Relaxed structures: SrRuO3

In SrRuO3, every Sr atom was replaced by Ca, Ba or Pb. Each began in the structure of SrRuO3, and the atoms and the lattice relaxed within its symmetry.

CaRuO3 (I4/mcm), spin-polarized, unstable to distortion according to a learned potential, relaxed in r2SCAN (VASP):
{"group": "I4/mcm", "cell": {"a": 5.391, "c": 7.911}, "sites": [["Ca", "4b", 0, 0.5, 0.25], ["O", "4a", 0, 0, 0.25], ["O", "8h", 0.1823, 0.3177, 0.5], ["Ru", "4c", 0, 0, 0]]}

PbRuO3 (I4/mcm), spin-polarized, unstable to distortion according to a learned potential, relaxed in r2SCAN (VASP):
{"group": "I4/mcm", "cell": {"a": 5.548, "c": 8.046}, "sites": [["O", "4a", 0, 0, 0.25], ["O", "8h", 0.2033, 0.2967, 0.5], ["Pb", "4b", 0, 0.5, 0.25], ["Ru", "4c", 0, 0, 0]]}

CaRuO3 (I4/mcm), held on the lattice of SrRuO3, spin-polarized, relaxed in r2SCAN (VASP):
{"group": "I4/mcm", "cell": {"a": 5.523, "c": 7.992}, "sites": [["Ca", "4b", 0, 0.5, 0.25], ["O", "4a", 0, 0, 0.25], ["O", "8h", 0.1863, 0.3137, 0.5], ["Ru", "4c", 0, 0, 0]]}
